Crystal record: K2PtIBr3 (Amm2)

K2PtIBr3 was built from K2PtBr4 (P4/mmm) by replacing 25% of the Br by I in an ordered pattern.

PBEsol: plane-wave DFT (VASP), gave the structure
MACE-MPA-0+D3(BJ): machine-learned potential, relaxed for itself
TPSS: meta-GGA DFT (VASP), at the PBEsol geometry

Computing times, on virtual CPUs of a shared Intel Xeon server
Method | k-points | One run
PBEsol (VASP) | 4×4×6 | 1.9 min on 1 CPU
TPSS (VASP) | 4×4×6 | 5.8 min on 1 CPU
MACE-MPA-0+D3(BJ) | n/a | under 1 s on 1 CPU
One run is the wall time to compute the 7-atom cell from scratch, at fixed geometry with those k-points, plus any analysis of its bands, orbitals and charges, which differs between methods.

Spin-orbit coupling is left out of the properties listed below, though the crystal holds I and Pt. The formation energy's elemental references include the Br2 molecule and the I2 molecule.

Band gap (eV): PBEsol gives 1.18, TPSS gives 1.42
Formation energy (eV/atom): PBEsol gives −1.186, MACE-MPA-0+D3(BJ) gives −1.303
Volume per atom (Å³): PBEsol gives 34.85, MACE-MPA-0+D3(BJ) gives 35.53
Bulk modulus (GPa): PBEsol gives 12, MACE-MPA-0+D3(BJ) gives 13
Harmonic-mean electron mass (m_e): PBEsol gives 0.607, TPSS gives 0.651
Shear modulus (GPa): PBEsol gives 6, MACE-MPA-0+D3(BJ) gives 7

In PBEsol the gap is direct; the valence edge is mainly Pt d and I p; the conduction edge is mainly Pt d and Br p.

At 0 K, PBEsol finds no imaginary vibration at the zone centre.

data_K2PtIBr3
_symmetry_space_group_name_H-M 'Amm2'
_symmetry_Int_Tables_number 38
_cell_length_a 4.409
_cell_length_b 10.917
_cell_length_c 10.135
_cell_angle_alpha 90
_cell_angle_beta 90
_cell_angle_gamma 90
loop_
_atom_site_label
_atom_site_fract_x
_atom_site_fract_y
_atom_site_fract_z
K1 0.5 0.2354 0.2515
I1 0 0 0.7474
Br1 0 0 0.2444
Br2 0 0.223 0.002
Pt1 0 0 0.0013

K has 6 Br at 3.36 to 3.39 and 2 I at 3.63 Å; Pt has 3 Br at 2.43 to 2.46 and 1 I at 2.57 Å.